Computed properties of Ta4VC5 (I4/mmm)

The starting structure is that of TaC (Fm-3m), with 1/5 of the Ta replaced by V in one ordered arrangement.

How was it computed?
We optimised the atoms and lattice with plane-wave PBE in VASP, keeping the symmetry. For comparison we relaxed it with the machine-learned potential PET-OMAD-S.

Computing times, on virtual CPUs of a shared server
Method | k-points | One run
PBE (VASP) | 10×10×10 | 2.7 min on 6 CPUs
PET-OMAD-S | n/a | under 1 s on 1 CPU
One run is the wall time to compute the 10-atom cell from scratch, at fixed geometry with those k-points, plus any analysis of its bands, orbitals and charges, which differs between methods.

The density of states is a broadened average over interpolated bands, and can be 20% or more from the value at the Fermi level itself. The formation energy's elemental references include diamond-cubic C. The k-mesh alone can make changes of about 3% in the density of states, so its trend here is hardly resolved.

What does the calculation predict?
Property | Method and value
Formation energy (eV/atom) | PBE gives −0.592, PET-OMAD-S gives −0.631
Volume per atom (Å³) | PBE gives 10.88, PET-OMAD-S gives 10.60
Bulk modulus (GPa) | PET-OMAD-S gives 299
Density of states at E_F (states/eV per atom) | PBE gives 0.42

It has no band gap in PBE, and the states at the Fermi level are mainly V d and Ta d.

What is known of its stability?
At 0 K, PET-OMAD-S finds it unstable, with imaginary vibration in a supercell of 40 atoms (down to 152i cm⁻¹).

Where are the atoms?
data_Ta4VC5
_symmetry_space_group_name_H-M 'I4/mmm'
_symmetry_Int_Tables_number 139
_cell_length_a 3.138
_cell_length_b 3.138
_cell_length_c 22.101
_cell_angle_alpha 90
_cell_angle_beta 90
_cell_angle_gamma 90
loop_
_atom_site_label
_atom_site_fract_x
_atom_site_fract_y
_atom_site_fract_z
C1 0 0 0.5
C2 0 0 0.0971
C3 0 0 0.3006
V1 0 0 0
Ta1 0 0 0.4036
Ta2 0 0 0.1991